Tetragonal La2PdNiAl6 from first principles

The starting structure is that of La2AuCuAl6 (P4mm), with Cu replaced by Ni, and Au replaced by Pd.

Method
VASP relaxed the atoms and the lattice in PBE, with PBE PAW potentials (Al, Ni_pv, Pd, La), a 520 eV cutoff, Gaussian smearing of 0.1 eV and 6×6×3 k-points along the computed cell's own vectors. The spins are collinear and spin–orbit coupling is left out, so no moment has an orbital part. An atom's moment is the part within a sphere round it, so the atoms' moments needn't add up to the cell's.

Computing times, on virtual CPUs of a shared Intel Xeon server
Method | k-points | Work | Runs | Total CPU time
PBE (VASP) | 6×6×3 | 1 cell of 10 atoms, relaxed | 7 | 2.5 h
A total includes any relaxation, mostly from another method's geometry, and further runs for band edges, spin states, other properties or references, whose cells and meshes can differ.

The PBE formation energy is against the pure elements, each relaxed by the same method, and has no fitted corrections. In a test on known compounds, such values lay typically 0.05 eV per atom from measured enthalpies, and over 0.18 in one case of ten. It doesn't show whether the crystal is stable against other compounds.

Structure
The crystal is tetragonal, P4mm (No. 99), with a = 4.341 Å, c = 10.604 Å. These and the sites are of the conventional cell, and the computed one has 10 atoms.

Element | Site | Position | Spin moment in PBE (μB)
Al | 2c | 0, 1/2, 0.2389 | 0.00
Al | 2c | 0, 1/2, 0.7526 | 0.00
Al | 1a | 0, 0, 0.3965 | 0.00
Al | 1b | 1/2, 1/2, 0.9127 | 0.00
Ni | 1b | 1/2, 1/2, 0.1368 | 0.00
Pd | 1a | 0, 0, 0.6322 | 0.00
La | 1a | 0, 0, 0.9979 | 0.00
La | 1b | 1/2, 1/2, 0.4870 | 0.00

Results
Property | Method and value
Net spin moment of the 10-atom cell | PBE gives 0.00 μB
Formation energy | PBE gives −0.634 eV/atom
Volume | PBE gives 19.98 Å³ per atom

In PBE the state given has no atom with a moment of 0.1 μB or more, and no gap or one of under 0.1 eV. Its spins started with sizes of 1.5 μB on Ni. The crystal was first relaxed from a start with parallel spins, and two other patterns of signs were then tried at that geometry. Both ended with much the same moments as the first. An order that wasn't tried may lie lower. The relaxation kept the symmetry of the atoms and their starting spins. Any distortions of under 0.02 Å were then averaged out.